Relaxed structures: RbSb2Se4

In RbSb2Se4, one Se atom in 24 (site 3 of 4) was replaced by S or As. All runs used one cell of 42 atoms, in which the atoms and the lattice relaxed.

RbSb2Se4 (P-1), relaxed in r2SCAN (our DFT code):
{"group": "P-1", "cell": {"a": 6.779, "b": 7.016, "c": 9.73, "alpha": 80.49, "beta": 85.92, "gamma": 75.83}, "sites": [["Rb", "2i", 0.1903, 0.1755, 0.0701], ["Sb", "2i", 0.1534, 0.1859, 0.5485], ["Sb", "2i", 0.4175, 0.6011, 0.671], ["Se", "2i", 0.0853, 0.4803, 0.7235], ["Se", "2i", 0.2108, 0.8494, 0.3911], ["Se", "2i", 0.3101, 0.9336, 0.7717], ["Se", "2i", 0.4014, 0.586, 0.0878]]}

RbSb2Se4 (P-1), relaxed in PBEsol (our DFT code):
{"group": "P-1", "cell": {"a": 6.382, "b": 7.069, "c": 9.483, "alpha": 80.53, "beta": 84.17, "gamma": 73.36}, "sites": [["Rb", "2i", 0.1747, 0.1893, 0.0583], ["Sb", "2i", 0.1591, 0.1869, 0.5373], ["Sb", "2i", 0.4506, 0.5975, 0.661], ["Se", "2i", 0.0869, 0.4899, 0.7078], ["Se", "2i", 0.2277, 0.8516, 0.3779], ["Se", "2i", 0.3249, 0.9308, 0.7697], ["Se", "2i", 0.3923, 0.6019, 0.086]]}

RbSb2Se4 (P-1), relaxed in r2SCAN+D3(BJ)-ATM (our DFT code):
{"group": "P-1", "cell": {"a": 6.542, "b": 7.038, "c": 9.638, "alpha": 80.78, "beta": 85.76, "gamma": 74.77}, "sites": [["Rb", "2i", 0.1787, 0.1817, 0.0633], ["Sb", "2i", 0.158, 0.1859, 0.5446], ["Sb", "2i", 0.4348, 0.6008, 0.6679], ["Se", "2i", 0.0873, 0.4869, 0.7159], ["Se", "2i", 0.2169, 0.8516, 0.3857], ["Se", "2i", 0.3203, 0.9334, 0.7713], ["Se", "2i", 0.3942, 0.5924, 0.0855]]}

RbSb2Se4 (P-1), relaxed in rev-vdW-DF2 (CP2K):
{"group": "P-1", "cell": {"a": 6.518, "b": 7.165, "c": 9.771, "alpha": 80.45, "beta": 84.66, "gamma": 73.92}, "sites": [["Rb", "2i", 0.1755, 0.1862, 0.0602], ["Sb", "2i", 0.1538, 0.1893, 0.5426], ["Sb", "2i", 0.4442, 0.6003, 0.6669], ["Se", "2i", 0.0812, 0.4922, 0.7131], ["Se", "2i", 0.2306, 0.8547, 0.3793], ["Se", "2i", 0.3206, 0.9346, 0.7735], ["Se", "2i", 0.3916, 0.6014, 0.0844]]}

S substituting for Se (site 3 of 4) in RbSb2Se4 (P-1), 1 in 24, relaxed in r2SCAN (our DFT code):
42
Lattice="-8.5031 -6.7696 -0.0255 -1.1043 -5.3106 9.5922 -11.7536 6.8106 -0.0245" pbc="T T T"
Rb -6.88 -5.462 0.641
Rb -11.848 1.263 0.596
Rb -5.124 1.308 0.654
Se -4.714 -2.665 0.828
Se -11.49 -2.622 0.808
Se -9.705 4.122 0.826
Se -10.342 -5.973 2.136
Se -15.342 0.812 2.159
Se -8.581 0.803 2.179
Se -14.728 -2.834 2.64
Se -8.007 -2.831 2.629
Se -12.98 3.942 2.616
Sb -17.163 -3.561 3.12
Sb -10.435 -3.567 3.123
Sb -3.66 -3.587 3.15
Se -7.083 -7.212 3.717
Se -12.083 -0.421 3.736
Se -5.338 -0.441 3.743
Sb -9.575 -7.374 4.273
Sb -14.574 -0.578 4.298
Sb -7.826 -0.586 4.329
Sb -6.791 -4.7 5.232
Sb -11.786 2.096 5.246
Sb -13.506 -4.741 5.309
Se -16.007 -4.849 5.833
Se -9.282 -4.841 5.799
Se -14.277 1.964 5.811
Sb -17.697 -1.682 6.401
Sb -10.929 -1.702 6.428
Sb -4.193 -1.65 6.422
Se -8.377 -9.213 6.91
Se -13.349 -2.458 6.938
Se -6.613 -2.426 6.909
S -12.821 -6.129 7.323
Se -6.028 -6.078 7.384
Se -11.026 0.709 7.396
Se -11.657 -9.351 8.722
Se -16.65 -2.602 8.72
Se -9.866 -2.619 8.747
Rb -16.214 -6.581 8.899
Rb -9.543 -6.553 8.871
Rb -14.49 0.206 8.883

S substituting for Se (site 3 of 4) in RbSb2Se4 (P-1), 1 in 24, relaxed in PBEsol (our DFT code):
42
Lattice="-8.191 -6.9961 -0.0744 -1.087 -5.389 9.3694 -10.8507 6.4467 -0.1983" pbc="T T T"
Rb -11.184 0.98 0.318
Rb -6.701 -5.574 0.473
Rb -4.85 1.22 0.464
Se -10.894 -2.853 0.666
Se -9.015 3.939 0.659
Se -4.537 -2.7 0.754
Se -14.462 0.363 1.946
Se -9.953 -6.249 2.02
Se -8.108 0.557 2.03
Se -12.072 3.487 2.515
Se -13.899 -3.327 2.585
Se -7.596 -3.115 2.643
Sb -16.39 -4.038 2.964
Sb -10.077 -3.85 3.046
Sb -3.705 -3.674 3.14
Se -17.57 -0.975 3.268
Se -11.223 -0.794 3.384
Se -4.891 -0.609 3.474
Sb -13.694 -1.02 4.138
Sb -9.194 -7.653 4.204
Sb -7.363 -0.829 4.233
Sb -10.926 1.702 4.86
Sb -12.746 -5.162 4.953
Sb -6.433 -4.925 4.955
Se -15.232 -5.335 5.663
Se -8.909 -5.142 5.696
Se -2.548 -4.941 5.807
Sb -16.414 -2.267 5.965
Sb -10.057 -2.086 6.069
Sb -3.728 -1.84 6.141
Se -8.048 -9.432 6.549
Se -12.533 -2.826 6.477
Se -6.2 -2.62 6.535
S -12.07 -6.552 7.022
Se -10.172 0.323 7.064
Se -5.682 -6.305 7.157
Se -15.602 -3.243 8.349
Se -11.104 -9.826 8.45
Se -9.233 -3.054 8.455
Rb -15.256 -7.165 8.644
Rb -13.438 -0.347 8.609
Rb -8.991 -6.95 8.683

S substituting for Se (site 3 of 4) in RbSb2Se4 (P-1), 1 in 24, relaxed in r2SCAN+D3(BJ)-ATM (our DFT code):
42
Lattice="-8.2998 -6.8742 -0.0003 -1.1383 -5.3524 9.532 -11.2505 6.6372 -0.0505" pbc="T T T"
Rb -11.487 1.126 0.517
Rb -6.783 -5.518 0.593
Rb -4.994 1.262 0.582
Se -11.158 -2.74 0.787
Se -4.627 -2.689 0.809
Se -9.343 4.022 0.784
Se -10.127 -6.112 2.142
Se -14.859 0.59 2.139
Se -8.334 0.677 2.159
Se -12.493 3.712 2.643
Se -14.266 -3.079 2.703
Se -7.787 -2.979 2.692
Sb -16.717 -3.796 3.135
Sb -10.23 -3.711 3.138
Sb -3.69 -3.64 3.163
Se -6.894 -7.302 3.662
Se -11.624 -0.591 3.656
Se -5.118 -0.516 3.666
Sb -9.37 -7.505 4.299
Sb -14.098 -0.788 4.3
Sb -7.589 -0.702 4.332
Sb -13.07 -4.943 5.246
Sb -6.596 -4.809 5.171
Sb -11.318 1.905 5.157
Se -9.072 -4.994 5.818
Se -13.792 1.737 5.803
Se -15.555 -5.089 5.855
Sb -16.995 -1.95 6.327
Sb -3.962 -1.736 6.349
Sb -10.463 -1.877 6.354
Se -8.192 -9.303 6.814
Se -12.899 -2.625 6.816
Se -6.398 -2.506 6.793
S -12.391 -6.323 7.282
Se -5.841 -6.178 7.344
Se -10.567 0.53 7.328
Se -11.341 -9.571 8.704
Se -16.07 -2.898 8.679
Se -9.524 -2.82 8.707
Rb -15.673 -6.855 8.91
Rb -9.237 -6.737 8.881
Rb -13.915 -0.056 8.871

S substituting for Se (site 3 of 4) in RbSb2Se4 (P-1), 1 in 24, relaxed in rev-vdW-DF2 (CP2K):
42
Lattice="-8.3382 -7.064 -0.0725 -1.1075 -5.4442 9.637 -11.1325 6.6134 -0.1532" pbc="T T T"
Rb -11.441 1.043 0.377
Rb -6.823 -5.643 0.507
Rb -4.969 1.252 0.514
Se -11.13 -2.836 0.693
Se -9.242 4.052 0.703
Se -4.63 -2.718 0.763
Se -14.776 0.426 2.007
Se -10.134 -6.318 2.055
Se -8.281 0.586 2.085
Se -12.345 3.597 2.584
Se -14.178 -3.319 2.651
Se -7.73 -3.137 2.682
Sb -16.72 -4.03 3.037
Sb -10.26 -3.868 3.098
Sb -3.747 -3.726 3.173
Se -11.459 -0.712 3.53
Se -6.818 -7.474 3.578
Se -4.977 -0.562 3.602
Sb -13.986 -0.968 4.245
Sb -9.348 -7.736 4.281
Sb -7.503 -0.814 4.328
Sb -11.228 1.831 5.098
Sb -13.049 -5.13 5.18
Sb -6.594 -4.934 5.159
Se -15.588 -5.343 5.856
Se -9.127 -5.179 5.866
Se -2.624 -5.008 5.966
Sb -16.824 -2.17 6.239
Sb -10.321 -2.021 6.328
Sb -3.846 -1.807 6.389
Se -8.225 -9.499 6.793
Se -12.847 -2.762 6.753
Se -6.369 -2.587 6.79
S -12.348 -6.541 7.295
Se -10.443 0.436 7.342
Se -5.816 -6.326 7.405
Se -15.96 -3.18 8.648
Se -11.325 -9.899 8.724
Se -9.443 -3.024 8.739
Rb -15.58 -7.155 8.909
Rb -9.192 -6.966 8.931
Rb -13.766 -0.233 8.887

As substituting for Se (site 3 of 4) in RbSb2Se4 (P-1), 1 in 24, relaxed in r2SCAN (our DFT code):
42
Lattice="-8.4743 -6.7846 -0.077 -1.0257 -5.3414 9.5247 -11.7617 6.8793 -0.0983" pbc="T T T"
Rb -6.853 -5.493 0.615
Rb -5.131 1.344 0.613
Rb -11.882 1.395 0.55
Se -11.419 -2.643 0.742
Se -9.74 4.168 0.745
Se -4.702 -2.676 0.827
Se -15.302 0.868 2.05
Se -10.309 -5.999 2.113
Se -8.567 0.845 2.096
Se -14.712 -2.744 2.405
Se -7.976 -2.857 2.649
Se -13.003 4.029 2.569
Sb -17.09 -3.529 2.992
Sb -10.425 -3.588 3.071
Sb -3.665 -3.626 3.163
Se -12.019 -0.395 3.573
Se -5.304 -0.446 3.63
Se -7.044 -7.236 3.678
Sb -14.508 -0.568 4.162
Sb -9.531 -7.401 4.257
Sb -7.785 -0.525 4.255
Sb -13.358 -4.765 5.113
Sb -11.738 2.12 5.093
Sb -6.798 -4.68 5.203
Se -15.896 -4.793 5.616
Se -14.22 1.956 5.675
Se -9.284 -4.877 5.843
Sb -17.639 -1.62 6.227
Sb -10.855 -1.668 6.263
Sb -4.13 -1.65 6.371
Se -13.279 -2.421 6.707
Se -8.299 -9.278 6.802
Se -6.603 -2.425 6.817
Se -10.967 0.742 7.242
Se -5.953 -6.1 7.314
As -12.575 -6.035 7.252
Se -11.59 -9.457 8.582
Se -16.583 -2.559 8.555
Se -9.836 -2.602 8.597
Rb -16.184 -6.529 8.69
Rb -14.413 0.223 8.749
Rb -9.327 -6.686 8.873

As substituting for Se (site 3 of 4) in RbSb2Se4 (P-1), 1 in 24, relaxed in PBEsol (our DFT code) (doubtful: this method may have relaxed the cell to another structure than the given one):
42
Lattice="-8.177 -6.8979 -0.1371 -0.9869 -5.3474 9.3017 -11.0073 6.5681 -0.2416" pbc="T T T"
Rb -11.303 1.164 0.318
Rb -6.679 -5.536 0.449
Rb -4.891 1.288 0.425
Se -10.889 -2.743 0.507
Se -9.198 4.011 0.612
Se -4.538 -2.655 0.795
Se -14.514 0.542 1.847
Se -9.967 -6.157 1.954
Se -8.176 0.671 2.001
Se -13.987 -3.081 2.336
Se -12.241 3.643 2.467
Se -7.626 -3.063 2.656
Sb -16.425 -3.816 2.834
Sb -10.144 -3.73 2.898
Sb -3.718 -3.687 3.201
Se -11.27 -0.678 3.267
Se -4.923 -0.566 3.386
Se -6.685 -7.254 3.464
Sb -13.753 -0.879 4.012
Sb -9.175 -7.586 4.14
Sb -7.377 -0.7 4.216
Sb -12.715 -4.965 4.732
Sb -10.986 1.808 4.742
Sb -6.554 -4.783 4.934
Se -15.187 -5.147 5.519
Se -13.453 1.614 5.485
Se -9.153 -5.149 5.845
Sb -16.516 -2.013 5.831
Sb -10.097 -1.987 5.94
Sb -3.675 -1.728 6.014
Se -12.585 -2.673 6.311
Se -7.984 -9.341 6.444
Se -6.189 -2.458 6.481
As -11.627 -6.173 6.819
Se -10.216 0.436 6.932
Se -5.599 -6.179 7.065
Se -11.028 -9.703 8.229
Se -15.671 -2.987 8.223
Se -9.292 -2.933 8.335
Rb -15.346 -6.931 8.485
Rb -13.514 -0.18 8.478
Rb -8.728 -6.939 8.753

As substituting for Se (site 3 of 4) in RbSb2Se4 (P-1), 1 in 24, relaxed in r2SCAN+D3(BJ)-ATM (our DFT code):
42
Lattice="-8.298 -6.8353 -0.0618 -1.046 -5.3499 9.4464 -11.3582 6.7329 -0.1173" pbc="T T T"
Rb -11.586 1.294 0.486
Rb -5.03 1.307 0.54
Rb -6.775 -5.511 0.558
Se -11.149 -2.705 0.698
Se -9.462 4.096 0.712
Se -4.626 -2.674 0.814
Se -14.921 0.71 2.032
Se -10.14 -6.084 2.102
Se -8.383 0.753 2.082
Se -14.334 -2.917 2.446
Se -12.609 3.845 2.579
Se -7.804 -2.961 2.689
Sb -16.733 -3.672 2.988
Sb -10.27 -3.675 3.055
Sb -3.687 -3.647 3.18
Se -11.653 -0.523 3.489
Se -6.877 -7.258 3.609
Se -5.134 -0.486 3.555
Sb -14.127 -0.719 4.155
Sb -9.347 -7.477 4.266
Sb -7.597 -0.601 4.262
Sb -11.353 1.969 4.99
Sb -13.008 -4.88 5.063
Sb -6.635 -4.734 5.112
Se -15.526 -4.963 5.645
Se -13.818 1.785 5.65
Se -9.108 -4.977 5.857
Sb -17.054 -1.803 6.141
Sb -10.468 -1.803 6.19
Sb -3.929 -1.695 6.269
Se -12.912 -2.528 6.606
Se -8.133 -9.302 6.69
Se -6.41 -2.456 6.7
As -12.148 -6.139 7.178
Se -5.768 -6.138 7.24
Se -10.578 0.61 7.158
Se -11.306 -9.576 8.519
Se -16.106 -2.762 8.496
Se -9.549 -2.739 8.546
Rb -15.711 -6.711 8.689
Rb -13.943 0.041 8.713
Rb -9.038 -6.794 8.868

As substituting for Se (site 3 of 4) in RbSb2Se4 (P-1), 1 in 24, relaxed in rev-vdW-DF2 (CP2K) (doubtful: this method may have relaxed the cell to another structure than the given one):
42
Lattice="-8.3186 -6.986 -0.1329 -1.0098 -5.4184 9.5686 -11.2637 6.7319 -0.2031" pbc="T T T"
Rb -11.545 1.224 0.374
Rb -6.8 -5.611 0.483
Se -11.105 -2.742 0.542
Rb -5.008 1.318 0.463
Se -9.407 4.123 0.645
Se -4.617 -2.681 0.79
Se -14.829 0.589 1.92
Se -10.145 -6.241 1.991
Se -8.343 0.689 2.043
Se -14.247 -3.095 2.382
Se -12.487 3.755 2.548
Se -7.747 -3.104 2.704
Sb -16.727 -3.833 2.895
Sb -10.312 -3.767 2.963
Sb -3.76 -3.739 3.219
Se -11.489 -0.607 3.403
Se -5.002 -0.517 3.501
Se -6.791 -7.331 3.573
Sb -14.021 -0.85 4.128
Sb -9.33 -7.672 4.226
Sb -7.511 -0.693 4.301
Sb -12.989 -4.97 4.956
Sb -11.262 1.923 4.978
Sb -6.695 -4.826 5.146
Se -15.522 -5.187 5.711
Se -13.785 1.677 5.682
Se -9.325 -5.171 6.019
Sb -16.896 -1.958 6.094
Sb -10.342 -1.926 6.196
Sb -3.793 -1.733 6.256
Se -12.872 -2.624 6.585
Se -8.159 -9.434 6.688
Se -6.365 -2.451 6.729
As -11.926 -6.228 7.082
Se -10.463 0.544 7.213
Se -5.72 -6.236 7.314
Se -11.247 -9.816 8.51
Se -16.001 -2.969 8.509
Se -9.484 -2.919 8.61
Rb -15.649 -6.952 8.751
Rb -13.805 -0.092 8.757
Rb -8.912 -6.991 9.002
